Relaxed structures: Fe4Ir2GaGe

In Fe4Ir2GaGe, one Ga atom in 4 was replaced by Zn, Sn or Pb. All runs used one cell of 32 atoms, in which the atoms and the lattice relaxed.

Fe4Ir2GaGe (P-4m2), spin-polarized, relaxed in PBEsol:
{"group": "P-4m2", "cell": {"a": 4.137, "c": 5.842}, "sites": [["Fe", "1a", 0, 0, 0], ["Fe", "1c", 0.5, 0.5, 0.5], ["Fe", "2g", 0, 0.5, 0.2522], ["Ga", "1b", 0.5, 0.5, 0], ["Ge", "1d", 0, 0, 0.5], ["Ir", "2g", 0, 0.5, 0.7477]]}

Zn substituting for Ga in Fe4Ir2GaGe (P-4m2), 1 in 4, spin-polarized, relaxed in PBEsol:
{"group": "I-4m2", "cell": {"a": 8.275, "c": 11.674}, "sites": [["Fe", "2c", 0, 0.5, 0.25], ["Fe", "2d", 0, 0.5, 0.75], ["Fe", "4e", 0, 0, 0.2483], ["Fe", "8g", 0.2484, 0.2484, 0], ["Fe", "8i", 0, 0.2497, 0.6257], ["Fe", "8i", 0, 0.2502, 0.1261], ["Ga", "2b", 0, 0, 0.5], ["Ga", "4f", 0, 0.5, 0.0004], ["Ge", "8h", 0.2498, 0.2502, 0.25], ["Ir", "8i", 0, 0.2494, 0.3739], ["Ir", "8i", 0, 0.2515, 0.873], ["Zn", "2a", 0, 0, 0]]}

Zn substituting for Ga in Fe4Ir2GaGe (P-4m2), 1 in 4, spin-polarized, relaxed in r2SCAN:
{"group": "I-4m2", "cell": {"a": 8.37, "c": 11.8}, "sites": [["Fe", "2c", 0, 0.5, 0.25], ["Fe", "2d", 0, 0.5, 0.75], ["Fe", "4e", 0, 0, 0.2484], ["Fe", "8g", 0.249, 0.249, 0], ["Fe", "8i", 0, 0.2489, 0.1243], ["Fe", "8i", 0, 0.2496, 0.6247], ["Ga", "2b", 0, 0, 0.5], ["Ga", "4f", 0, 0.5, 0.0005], ["Ge", "8h", 0.2499, 0.2501, 0.75], ["Ir", "8i", 0, 0.2498, 0.3727], ["Ir", "8i", 0, 0.2516, 0.8726], ["Zn", "2a", 0, 0, 0]]}

Sn substituting for Ga in Fe4Ir2GaGe (P-4m2), 1 in 4, spin-polarized, relaxed in PBEsol:
{"group": "I-4m2", "cell": {"a": 8.303, "c": 11.792}, "sites": [["Fe", "2c", 0, 0.5, 0.25], ["Fe", "2d", 0, 0.5, 0.75], ["Fe", "4e", 0, 0, 0.2478], ["Fe", "8g", 0.2483, 0.2483, 0], ["Fe", "8i", 0, 0.2494, 0.1254], ["Fe", "8i", 0, 0.2547, 0.6292], ["Ga", "2a", 0, 0, 0], ["Ga", "4f", 0, 0.5, 0.5007], ["Ge", "8h", 0.2487, 0.2513, 0.75], ["Ir", "8i", 0, 0.2499, 0.8744], ["Ir", "8i", 0, 0.2561, 0.3701], ["Sn", "2b", 0, 0, 0.5]]}

Sn substituting for Ga in Fe4Ir2GaGe (P-4m2), 1 in 4, spin-polarized, relaxed in r2SCAN:
{"group": "I-4m2", "cell": {"a": 8.42, "c": 11.853}, "sites": [["Fe", "2c", 0, 0.5, 0.25], ["Fe", "2d", 0, 0.5, 0.75], ["Fe", "4e", 0, 0, 0.2517], ["Fe", "8g", 0.2488, 0.2488, 0.5], ["Fe", "8i", 0, 0.2495, 0.6243], ["Fe", "8i", 0, 0.2554, 0.1284], ["Ga", "2b", 0, 0, 0.5], ["Ga", "4f", 0, 0.5, 0.0009], ["Ge", "8h", 0.2484, 0.2516, 0.25], ["Ir", "8i", 0, 0.249, 0.3741], ["Ir", "8i", 0, 0.2564, 0.869], ["Sn", "2a", 0, 0, 0]]}

Pb substituting for Ga in Fe4Ir2GaGe (P-4m2), 1 in 4, spin-polarized, relaxed in PBEsol:
{"group": "I-4m2", "cell": {"a": 8.298, "c": 11.908}, "sites": [["Fe", "2c", 0, 0.5, 0.25], ["Fe", "2d", 0, 0.5, 0.75], ["Fe", "4e", 0, 0, 0.247], ["Fe", "8g", 0.2477, 0.2477, 0], ["Fe", "8i", 0, 0.249, 0.1248], ["Fe", "8i", 0, 0.2568, 0.6308], ["Ga", "2a", 0, 0, 0], ["Ga", "4f", 0, 0.5, 0.501], ["Ge", "8h", 0.2479, 0.2521, 0.75], ["Ir", "8i", 0, 0.2498, 0.8747], ["Ir", "8i", 0, 0.2593, 0.3678], ["Pb", "2b", 0, 0, 0.5]]}

Pb substituting for Ga in Fe4Ir2GaGe (P-4m2), 1 in 4, spin-polarized, relaxed in r2SCAN:
{"group": "I-4m2", "cell": {"a": 8.44, "c": 11.902}, "sites": [["Fe", "2c", 0, 0.5, 0.25], ["Fe", "2d", 0, 0.5, 0.75], ["Fe", "4e", 0, 0, 0.2523], ["Fe", "8g", 0.2483, 0.2483, 0.5], ["Fe", "8i", 0, 0.2491, 0.6238], ["Fe", "8i", 0, 0.2575, 0.1297], ["Ga", "2b", 0, 0, 0.5], ["Ga", "4f", 0, 0.5, 0.0013], ["Ge", "8h", 0.2476, 0.2524, 0.25], ["Ir", "8i", 0, 0.2484, 0.3745], ["Ir", "8i", 0, 0.2599, 0.8667], ["Pb", "2a", 0, 0, 0]]}
